Relaxed structures: SrCd2As2

In SrCd2As2, every Cd atom was replaced by Mg or Zn. Each began in the structure of SrCd2As2, and the atoms and the lattice relaxed within its symmetry.

SrCd2As2 (P-3m1), relaxed in LDA (GPAW):
{"group": "P-3m1", "cell": {"a": 4.381, "c": 7.245}, "sites": [["As", "2d", "1/3", "2/3", 0.2489], ["Cd", "2d", "1/3", "2/3", 0.6321], ["Sr", "1a", 0, 0, 0]]}

SrMg2As2 (P-3m1), held on the lattice of SrCd2As2, relaxed in LDA (GPAW):
{"group": "P-3m1", "cell": {"a": 4.381, "c": 7.244}, "sites": [["As", "2d", "1/3", "2/3", 0.2589], ["Mg", "2d", "1/3", "2/3", 0.6299], ["Sr", "1a", 0, 0, 0]]}
